Relaxed structures: MgLa2O4

Biaxial strain was applied to MgLa2O4 in the (001) plane. Positive strain is tensile. Indices refer to the conventional cell of the ordered crystal (I4/mmm). The atoms and the rest of the lattice relaxed, so that the only stress is the imposed one.

MgLa2O4 (I4/mmm), unstable to distortion according to a learned potential, relaxed in r2SCAN (VASP):
{"group": "I4/mmm", "cell": {"a": 3.888, "c": 12.521}, "sites": [["La", "4e", 0, 0, 0.3631], ["Mg", "2a", 0, 0, 0], ["O", "4c", 0, 0.5, 0], ["O", "4e", 0, 0, 0.1772]]}

MgLa2O4 (I4/mmm), unstable to distortion according to a learned potential, relaxed in LAK (VASP):
{"group": "I4/mmm", "cell": {"a": 3.92, "c": 12.638}, "sites": [["La", "4e", 0, 0, 0.3628], ["Mg", "2a", 0, 0, 0], ["O", "4c", 0, 0.5, 0], ["O", "4e", 0, 0, 0.1773]]}

MgLa2O4 (I4/mmm), unstable to distortion according to a learned potential, relaxed in PBE (SIESTA):
{"group": "I4/mmm", "cell": {"a": 3.925, "c": 12.606}, "sites": [["La", "4e", 0, 0, 0.363], ["Mg", "2a", 0, 0, 0], ["O", "4c", 0, 0.5, 0], ["O", "4e", 0, 0, 0.1776]]}

MgLa2O4 (I4/mmm), -0.8% biaxial strain in the (001) plane, relaxed in r2SCAN (VASP):
{"group": "I4/mmm", "cell": {"a": 3.857, "c": 12.594}, "sites": [["La", "4e", 0, 0, 0.363], ["Mg", "2a", 0, 0, 0], ["O", "4c", 0, 0.5, 0], ["O", "4e", 0, 0, 0.1769]]}

MgLa2O4 (I4/mmm), -0.8% biaxial strain in the (001) plane, relaxed in PBEsol (Quantum ESPRESSO):
{"group": "I4/mmm", "cell": {"a": 3.843, "c": 12.515}, "sites": [["La", "4e", 0, 0, 0.3631], ["Mg", "2a", 0, 0, 0], ["O", "4c", 0, 0.5, 0], ["O", "4e", 0, 0, 0.1773]]}

MgLa2O4 (I4/mmm), -0.8% biaxial strain in the (001) plane, relaxed in LAK (VASP):
{"group": "I4/mmm", "cell": {"a": 3.889, "c": 12.714}, "sites": [["La", "4e", 0, 0, 0.3628], ["Mg", "2a", 0, 0, 0], ["O", "4c", 0, 0.5, 0], ["O", "4e", 0, 0, 0.177]]}

MgLa2O4 (I4/mmm), -0.8% biaxial strain in the (001) plane, relaxed in PBE (SIESTA):
{"group": "I4/mmm", "cell": {"a": 3.894, "c": 12.67}, "sites": [["La", "4e", 0, 0, 0.3629], ["Mg", "2a", 0, 0, 0], ["O", "4c", 0, 0.5, 0], ["O", "4e", 0, 0, 0.1773]]}

MgLa2O4 (I4/mmm), +0.8% biaxial strain in the (001) plane, relaxed in r2SCAN (VASP):
{"group": "I4/mmm", "cell": {"a": 3.919, "c": 12.45}, "sites": [["La", "4e", 0, 0, 0.3631], ["Mg", "2a", 0, 0, 0], ["O", "4c", 0, 0.5, 0], ["O", "4e", 0, 0, 0.1774]]}

MgLa2O4 (I4/mmm), +0.8% biaxial strain in the (001) plane, relaxed in PBEsol (Quantum ESPRESSO):
{"group": "I4/mmm", "cell": {"a": 3.905, "c": 12.374}, "sites": [["La", "4e", 0, 0, 0.3633], ["Mg", "2a", 0, 0, 0], ["O", "4c", 0, 0.5, 0], ["O", "4e", 0, 0, 0.1778]]}

MgLa2O4 (I4/mmm), +0.8% biaxial strain in the (001) plane, relaxed in LAK (VASP):
{"group": "I4/mmm", "cell": {"a": 3.951, "c": 12.562}, "sites": [["La", "4e", 0, 0, 0.3628], ["Mg", "2a", 0, 0, 0], ["O", "4c", 0, 0.5, 0], ["O", "4e", 0, 0, 0.1775]]}

MgLa2O4 (I4/mmm), +0.8% biaxial strain in the (001) plane, relaxed in PBE (SIESTA):
{"group": "I4/mmm", "cell": {"a": 3.957, "c": 12.546}, "sites": [["La", "4e", 0, 0, 0.363], ["Mg", "2a", 0, 0, 0], ["O", "4c", 0, 0.5, 0], ["O", "4e", 0, 0, 0.1779]]}

MgLa2O4 (I4/mmm), +1.6% biaxial strain in the (001) plane, relaxed in r2SCAN (VASP):
{"group": "I4/mmm", "cell": {"a": 3.95, "c": 12.38}, "sites": [["La", "4e", 0, 0, 0.3632], ["Mg", "2a", 0, 0, 0], ["O", "4c", 0, 0.5, 0], ["O", "4e", 0, 0, 0.1777]]}

MgLa2O4 (I4/mmm), +1.6% biaxial strain in the (001) plane, relaxed in PBEsol (Quantum ESPRESSO):
{"group": "I4/mmm", "cell": {"a": 3.936, "c": 12.306}, "sites": [["La", "4e", 0, 0, 0.3635], ["Mg", "2a", 0, 0, 0], ["O", "4c", 0, 0.5, 0], ["O", "4e", 0, 0, 0.178]]}

MgLa2O4 (I4/mmm), +1.6% biaxial strain in the (001) plane, relaxed in LAK (VASP):
{"group": "I4/mmm", "cell": {"a": 3.983, "c": 12.488}, "sites": [["La", "4e", 0, 0, 0.3629], ["Mg", "2a", 0, 0, 0], ["O", "4c", 0, 0.5, 0], ["O", "4e", 0, 0, 0.1778]]}

MgLa2O4 (I4/mmm), +1.6% biaxial strain in the (001) plane, relaxed in PBE (SIESTA):
{"group": "I4/mmm", "cell": {"a": 3.988, "c": 12.482}, "sites": [["La", "4e", 0, 0, 0.3631], ["Mg", "2a", 0, 0, 0], ["O", "4c", 0, 0.5, 0], ["O", "4e", 0, 0, 0.1782]]}

MgLa2O4 (I4/mmm), +1.6% biaxial strain in the (001) plane, other dimensions held, relaxed in r2SCAN (VASP):
{"group": "I4/mmm", "cell": {"a": 3.95, "c": 12.521}, "sites": [["La", "4e", 0, 0, 0.3631], ["Mg", "2a", 0, 0, 0], ["O", "4c", 0, 0.5, 0], ["O", "4e", 0, 0, 0.178]]}

MgLa2O4 (I4/mmm), +1.6% biaxial strain in the (001) plane, other dimensions held, relaxed in PBEsol (Quantum ESPRESSO):
{"group": "I4/mmm", "cell": {"a": 3.936, "c": 12.445}, "sites": [["La", "4e", 0, 0, 0.3633], ["Mg", "2a", 0, 0, 0], ["O", "4c", 0, 0.5, 0], ["O", "4e", 0, 0, 0.1784]]}

MgLa2O4 (I4/mmm), +1.6% biaxial strain in the (001) plane, other dimensions held, relaxed in LAK (VASP):
{"group": "I4/mmm", "cell": {"a": 3.983, "c": 12.638}, "sites": [["La", "4e", 0, 0, 0.3628], ["Mg", "2a", 0, 0, 0], ["O", "4c", 0, 0.5, 0], ["O", "4e", 0, 0, 0.1782]]}

MgLa2O4 (I4/mmm), +1.6% biaxial strain in the (001) plane, other dimensions held, relaxed in PBE (SIESTA):
{"group": "I4/mmm", "cell": {"a": 3.988, "c": 12.605}, "sites": [["La", "4e", 0, 0, 0.363], ["Mg", "2a", 0, 0, 0], ["O", "4c", 0, 0.5, 0], ["O", "4e", 0, 0, 0.1785]]}
